Relaxed structures: GeSi3O8

In GeSi3O8, one Si atom in 6 (site 2 of 2) was replaced by Ga or Ag. All runs used one cell of 24 atoms, in which the atoms and the lattice relaxed.

Ga substituting for Si (site 2 of 2) in GeSi3O8 (C2), 1 in 6, spin-polarized, relaxed in PBE (VASP):
{"group": "C2", "cell": {"a": 15.986, "b": 7.282, "c": 7.31, "beta": 117.13}, "sites": [["Ga", "2b", 0, 0.4494, 0.5], ["Ge", "4c", 0.2498, 0.0534, 0.7522], ["O", "4c", 0.0324, 0.8128, 0.2018], ["O", "4c", 0.0379, 0.3006, 0.7252], ["O", "4c", 0.0906, 0.0664, 0.0307], ["O", "4c", 0.1009, 0.5865, 0.5245], ["O", "4c", 0.15, 0.9376, 0.5707], ["O", "4c", 0.1557, 0.4057, 0.1083], ["O", "4c", 0.2156, 0.7143, 0.3787], ["O", "4c", 0.2195, 0.1777, 0.9185], ["Si", "2a", 0, 0.9441, 0], ["Si", "4c", 0.1242, 0.7594, 0.4167], ["Si", "4c", 0.1253, 0.2388, 0.939]]}

Ag substituting for Si (site 2 of 2) in GeSi3O8 (C2), 1 in 6, spin-polarized, relaxed in PBE (VASP):
{"group": "C2", "cell": {"a": 16.451, "b": 7.775, "c": 6.265, "beta": 112.17}, "sites": [["Ag", "2b", 0, 0.0331, 0.5], ["Ge", "4c", 0.2311, 0.968, 0.246], ["O", "4c", 0.0464, 0.6632, 0.8728], ["O", "4c", 0.0729, 0.415, 0.1869], ["O", "4c", 0.0895, 0.2179, 0.5551], ["O", "4c", 0.0896, 0.8522, 0.5613], ["O", "4c", 0.1416, 0.103, 0.214], ["O", "4c", 0.1711, 0.5671, 0.733], ["O", "4c", 0.1993, 0.8357, 0.0045], ["O", "4c", 0.2334, 0.3398, 0.503], ["Si", "2a", 0, 0.5369, 0], ["Si", "4c", 0.1246, 0.7328, 0.7958], ["Si", "4c", 0.1323, 0.2703, 0.365]]}
